Relaxed structures: HfTaN2

A uniaxial stress strained HfTaN2 along [0001]. Positive strain is tensile. The atoms and the rest of the lattice relaxed, so that the only stress is the imposed one.

HfTaN2 (P-6m2), relaxed in PBEsol (VASP):
{"group": "P-6m2", "cell": {"a": 3.017, "c": 5.508}, "sites": [["Hf", "1f", "2/3", "1/3", 0.5], ["N", "2g", 0, 0, 0.242], ["Ta", "1c", "1/3", "2/3", 0]]}

HfTaN2 (P-6m2), relaxed in PBE (CP2K):
{"group": "P-6m2", "cell": {"a": 3.03, "c": 5.55}, "sites": [["Hf", "1f", "2/3", "1/3", 0.5], ["N", "2g", 0, 0, 0.241], ["Ta", "1c", "1/3", "2/3", 0]]}

HfTaN2 (P-6m2), +0.5% uniaxial strain along [0001], relaxed in PBEsol (VASP):
{"group": "P-6m2", "cell": {"a": 3.013, "c": 5.535}, "sites": [["Hf", "1f", "2/3", "1/3", 0.5], ["N", "2g", 0, 0, 0.2418], ["Ta", "1c", "1/3", "2/3", 0]]}

HfTaN2 (P-6m2), +0.5% uniaxial strain along [0001], relaxed in PBE (CP2K):
{"group": "P-6m2", "cell": {"a": 3.027, "c": 5.577}, "sites": [["Hf", "1f", "2/3", "1/3", 0.5], ["N", "2g", 0, 0, 0.2408], ["Ta", "1c", "1/3", "2/3", 0]]}

HfTaN2 (P-6m2), +1% uniaxial strain along [0001], relaxed in PBEsol (VASP):
{"group": "P-6m2", "cell": {"a": 3.01, "c": 5.563}, "sites": [["Hf", "1f", "2/3", "1/3", 0.5], ["N", "2g", 0, 0, 0.2416], ["Ta", "1c", "1/3", "2/3", 0]]}

HfTaN2 (P-6m2), +1% uniaxial strain along [0001], relaxed in PBE (CP2K):
{"group": "P-6m2", "cell": {"a": 3.025, "c": 5.605}, "sites": [["Hf", "1f", "2/3", "1/3", 0.5], ["N", "2g", 0, 0, 0.2406], ["Ta", "1c", "1/3", "2/3", 0]]}

HfTaN2 (P-6m2), +1.5% uniaxial strain along [0001], relaxed in PBEsol (VASP):
{"group": "P-6m2", "cell": {"a": 3.007, "c": 5.59}, "sites": [["Hf", "1f", "2/3", "1/3", 0.5], ["N", "2g", 0, 0, 0.2414], ["Ta", "1c", "1/3", "2/3", 0]]}

HfTaN2 (P-6m2), +1.5% uniaxial strain along [0001], relaxed in r2SCAN (VASP):
{"group": "P-6m2", "cell": {"a": 3.019, "c": 5.638}, "sites": [["Hf", "1f", "2/3", "1/3", 0.5], ["N", "2g", 0, 0, 0.2418], ["Ta", "1c", "1/3", "2/3", 0]]}

HfTaN2 (P-6m2), +1.5% uniaxial strain along [0001], relaxed in PBE (CP2K):
{"group": "P-6m2", "cell": {"a": 3.022, "c": 5.633}, "sites": [["Hf", "1f", "2/3", "1/3", 0.5], ["N", "2g", 0, 0, 0.2404], ["Ta", "1c", "1/3", "2/3", 0]]}

HfTaN2 (P-6m2), +1.5% uniaxial strain along [0001], other dimensions held, relaxed in PBEsol (VASP):
{"group": "P-6m2", "cell": {"a": 3.017, "c": 5.59}, "sites": [["Hf", "1f", "2/3", "1/3", 0.5], ["N", "2g", 0, 0, 0.2414], ["Ta", "1c", "1/3", "2/3", 0]]}

HfTaN2 (P-6m2), +1.5% uniaxial strain along [0001], other dimensions held, relaxed in PBE (CP2K):
{"group": "P-6m2", "cell": {"a": 3.03, "c": 5.633}, "sites": [["Hf", "1f", "2/3", "1/3", 0.5], ["N", "2g", 0, 0, 0.2404], ["Ta", "1c", "1/3", "2/3", 0]]}
